Relaxed structures: HfNbC2

Films of HfNbC2 with (10-10) faces were cut to different thicknesses. Each has the bulk's composition, and bare surfaces. Indices refer to the conventional cell of the ordered crystal (R-3m). On the cubic axes of the simpler crystal in which Hf and Nb aren't told apart, (10-10) is of the type {211}. The in-plane lattice was held at the bulk's, and all atoms relaxed.

HfNbC2 (R-3m), relaxed in PBEsol (GPAW):
{"group": "R-3m", "cell": {"a": 3.195, "c": 15.712}, "sites": [["C", "6c", 0, 0, 0.2471], ["Hf", "3a", 0, 0, 0], ["Nb", "3b", 0, 0, 0.5]]}

The (10-10) surface of HfNbC2 (R-3m), 3.7 Å film, relaxed in PBEsol (GPAW):
16
Lattice="3.1953 0 0 0 15.7092 0 0 0 15.7664" pbc="T T F"
Hf 1.598 4.722 6.713
C 0 13.774 6.688
C 1.598 2.283 6.948
C 0 6.187 6.889
Nb 1.598 12.44 6.886
C 1.598 10.19 7.202
Hf 1.598 15.702 7.162
Nb 1.598 7.979 7.557
Nb 0 2.494 8.209
C 0 0.282 8.564
Hf 0 10.48 8.605
C 0 8.189 8.819
C 1.598 4.285 8.878
Nb 0 13.742 8.881
Hf 0 5.751 9.053
C 1.598 12.408 9.078

The (10-10) surface of HfNbC2 (R-3m), 4.6 Å film, relaxed in PBEsol (GPAW):
20
Lattice="3.1953 0 0 0 15.7092 0 0 0 16.6885" pbc="T T F"
C 1.598 9.014 6.597
C 1.598 1.511 6.681
Hf 1.598 5.265 6.745
Nb 1.598 13.115 6.727
Hf 0 10.319 7.207
Nb 0 2.524 7.348
C 0 14.267 7.439
C 0 6.461 7.516
C 1.598 11.76 8.182
Hf 1.598 0 8.344
Nb 1.598 7.855 8.344
C 1.598 3.949 8.506
C 0 9.248 9.172
C 0 1.443 9.25
Nb 0 13.186 9.341
Hf 0 5.39 9.481
Hf 1.598 10.444 9.944
Nb 1.598 2.594 9.962
C 1.598 14.198 10.007
C 1.598 6.695 10.092

The (10-10) surface of HfNbC2 (R-3m), 5.5 Å film, relaxed in PBEsol (GPAW):
24
Lattice="3.1953 0 0 0 15.7092 0 0 0 17.6106" pbc="T T F"
C 1.598 1.626 6.618
C 1.598 9.085 6.721
Nb 1.598 13.041 6.719
Hf 1.598 5.257 6.79
C 0 14.225 7.243
Nb 0 2.575 7.442
Hf 0 10.34 7.389
C 0 6.457 7.532
Hf 1.598 0.038 8.084
Nb 1.598 7.877 8.275
C 1.598 11.801 8.316
C 1.598 3.957 8.496
C 0 1.28 9.114
C 0 9.144 9.294
Nb 0 13.068 9.336
Hf 0 5.198 9.527
C 1.598 14.489 10.079
Nb 1.598 2.662 10.169
Hf 1.598 10.605 10.222
C 1.598 6.721 10.368
Hf 0 15.688 10.82
Nb 0 7.904 10.892
C 0 11.861 10.889
C 0 3.611 10.992
